Relaxed structures: SiS

Biaxial strain was applied to SiS in the (010) plane. Positive strain is tensile. The atoms and the rest of the lattice relaxed, so that the only stress is the imposed one.

SiS (Cmc21), relaxed in rVV10 (our DFT code):
{"group": "Cmc2_1", "cell": {"a": 3.356, "b": 13.449, "c": 3.975}, "sites": [["S", "4a", 0, 0.3476, 0.9854], ["Si", "4a", 0, 0.0491, 0.4993]]}

SiS (Cmc21), relaxed in PBEsol+D3(BJ) (Quantum ESPRESSO):
{"group": "Cmc2_1", "cell": {"a": 3.281, "b": 12.778, "c": 3.888}, "sites": [["S", "4a", 0, 0.3422, 0.5426], ["Si", "4a", 0, 0.0511, 0.9727]]}

SiS (Cmc21), relaxed in LDA (CP2K):
{"group": "Cmc2_1", "cell": {"a": 3.283, "b": 12.998, "c": 3.891}, "sites": [["S", "4a", 0, 0.3451, 0.9665], ["Si", "4a", 0, 0.0498, 0.5182]]}

SiS (Cmc21), +1% biaxial strain in the (010) plane, relaxed in rVV10 (our DFT code):
{"group": "Cmc2_1", "cell": {"a": 3.39, "b": 13.316, "c": 4.013}, "sites": [["S", "4a", 0, 0.3472, 0.5108], ["Si", "4a", 0, 0.049, 0.0045]]}

SiS (Cmc21), +1% biaxial strain in the (010) plane, relaxed in PBEsol+D3(BJ) (Quantum ESPRESSO):
{"group": "Cmc2_1", "cell": {"a": 3.314, "b": 12.642, "c": 3.925}, "sites": [["S", "4a", 0, 0.3419, 0.9586], ["Si", "4a", 0, 0.0509, 0.5261]]}

SiS (Cmc21), +1% biaxial strain in the (010) plane, relaxed in r2SCAN+D3(BJ) (VASP):
{"group": "Cmc2_1", "cell": {"a": 3.342, "b": 13.435, "c": 3.963}, "sites": [["S", "4a", 0, 0.3504, 0.5057], ["Si", "4a", 0, 0.0483, 0.0096]]}

SiS (Cmc21), +1% biaxial strain in the (010) plane, relaxed in HSE06+D3(BJ) (our DFT code):
{"group": "Cmc2_1", "cell": {"a": 3.324, "b": 13.194, "c": 3.932}, "sites": [["S", "4a", 0, 0.3477, 0.5103], ["Si", "4a", 0, 0.0491, 0.005]]}

SiS (Cmc21), +1% biaxial strain in the (010) plane, relaxed in LDA (CP2K):
{"group": "Cmc2_1", "cell": {"a": 3.316, "b": 12.844, "c": 3.927}, "sites": [["S", "4a", 0, 0.3447, 0.9659], ["Si", "4a", 0, 0.0497, 0.5188]]}

SiS (Cmc21), +2% biaxial strain in the (010) plane, relaxed in rVV10 (our DFT code):
{"group": "Cmc2_1", "cell": {"a": 3.423, "b": 13.173, "c": 4.053}, "sites": [["S", "4a", 0, 0.3469, 0.5089], ["Si", "4a", 0, 0.0489, 0.0064]]}

SiS (Cmc21), +3% biaxial strain in the (010) plane, relaxed in rVV10 (our DFT code):
{"group": "Cmc2_1", "cell": {"a": 3.457, "b": 13.022, "c": 4.093}, "sites": [["S", "4a", 0, 0.3464, 0.9913], ["Si", "4a", 0, 0.0489, 0.4934]]}

SiS (Cmc21), +3% biaxial strain in the (010) plane, relaxed in PBEsol+D3(BJ) (Quantum ESPRESSO) (doubtful: the cell's symmetry or starting geometry may have kept it from a lower structure):
{"group": "Cmc2_1", "cell": {"a": 3.38, "b": 12.416, "c": 4.003}, "sites": [["S", "4a", 0, 0.34, 0.5077], ["Si", "4a", 0, 0.0507, 0.0076]]}

SiS (Cmc21), +3% biaxial strain in the (010) plane, relaxed in HSE06+D3(BJ) (our DFT code):
{"group": "Cmc2_1", "cell": {"a": 3.39, "b": 12.94, "c": 4.01}, "sites": [["S", "4a", 0, 0.3474, 0.5088], ["Si", "4a", 0, 0.0489, 0.0065]]}

SiS (Cmc21), +3% biaxial strain in the (010) plane, relaxed in LDA (CP2K) (doubtful: the cell's symmetry or starting geometry may have kept it from a lower structure):
{"group": "Cmc2_1", "cell": {"a": 3.382, "b": 12.565, "c": 4.005}, "sites": [["S", "4a", 0, 0.3429, 0.9916], ["Si", "4a", 0, 0.0497, 0.4931]]}

SiS (Cmc21), +3% biaxial strain in the (010) plane, other dimensions held, relaxed in rVV10 (our DFT code):
{"group": "Cmc2_1", "cell": {"a": 3.457, "b": 13.443, "c": 4.093}, "sites": [["S", "4a", 0, 0.3506, 0.9913], ["Si", "4a", 0, 0.0477, 0.4934]]}
